Relaxed structures: ZrMo2O8

The amount of Cu in ZrMo2O8 was varied, by putting it in place of one Mo atom in cells of 33 and 22 atoms. In each cell the atoms and the lattice relaxed.

ZrMo2O8 (P-3m1), relaxed in r2SCAN+D3(BJ) (VASP):
{"group": "P-3m1", "cell": {"a": 5.911, "c": 5.68}, "sites": [["Mo", "2d", "1/3", "2/3", 0.3059], ["O", "2d", "1/3", "2/3", 0.606], ["O", "6i", 0.1676, 0.3353, 0.2062], ["Zr", "1a", 0, 0, 0]]}

Cu substituting for Mo in ZrMo2O8 (P-3m1), 16.7% Cu, spin-polarized, relaxed in rev-vdW-DF2 (VASP) (doubtful):
{"group": "R3", "cell": {"a": 10.245, "c": 16.795}, "sites": [["Cu", "3a", 0, 0, 0.5618], ["Mo", "3a", 0, 0, 0.2302], ["Mo", "3a", 0, 0, 0.8968], ["Mo", "9b", 0.0064, 0.3352, 0.1042], ["O", "3a", 0, 0, 0.128], ["O", "3a", 0, 0, 0.4572], ["O", "3a", 0, 0, 0.7949], ["O", "9b", 0.0004, 0.3287, 0.2064], ["O", "9b", 0.0013, 0.8342, 0.2638], ["O", "9b", 0.0052, 0.5021, 0.0724], ["O", "9b", 0.1614, 0.334, 0.7348], ["O", "9b", 0.1624, 0.8271, 0.071], ["O", "9b", 0.1662, 0.1602, 0.5961], ["O", "9b", 0.1666, 0.667, 0.5967], ["Zr", "9b", 0.0005, 0.6748, 0.665]]}

Cu substituting for Mo in ZrMo2O8 (P-3m1), 25% Cu, spin-polarized, relaxed in r2SCAN+D3(BJ) (VASP):
22
Lattice="5.9267 0 0 -2.9633 5.1327 0 0 0 10.6301" pbc="T T T"
Zr 0 0 0.17
O 0 1.695 1.342
O -1.495 4.285 1.342
O 1.495 4.285 1.342
O 2.963 1.711 1.712
Cu 0 3.422 1.851
Mo 2.963 1.711 3.417
O 0 3.422 3.619
O 1.495 0.863 3.989
O 4.432 0.863 3.989
O 2.963 3.406 3.989
Zr 0 0 5.174
O 0 1.718 6.318
O -1.476 4.274 6.318
O 1.476 4.274 6.318
Mo 0 3.422 6.873
O 2.963 1.711 7.367
O 0 3.422 8.57
Mo 2.963 1.711 9.077
O 1.488 0.859 9.613
O 4.439 0.859 9.613
O 2.963 3.415 9.613

Cu substituting for Mo in ZrMo2O8 (P-3m1), 25% Cu, spin-polarized, relaxed in rev-vdW-DF2 (VASP) (doubtful):
22
Lattice="5.9335 0 0 -2.9667 5.1385 0 0 0 10.7593" pbc="T T T"
Zr 0 0 0.208
O 0 1.696 1.397
O -1.498 4.29 1.397
O 1.498 4.29 1.397
O 2.967 1.713 1.703
Cu 0 3.426 1.939
Mo 2.967 1.713 3.419
O 0 3.426 3.726
O 1.493 0.862 3.996
O 4.44 0.862 3.996
O 2.967 3.414 3.996
Zr 0 0 5.193
O 0 1.71 6.356
O -1.486 4.284 6.356
O 1.486 4.284 6.356
Mo 0 3.426 6.899
O 2.967 1.713 7.508
O 0 3.426 8.607
Mo 2.967 1.713 9.225
O 1.483 0.856 9.765
O 4.45 0.856 9.765
O 2.967 3.426 9.765
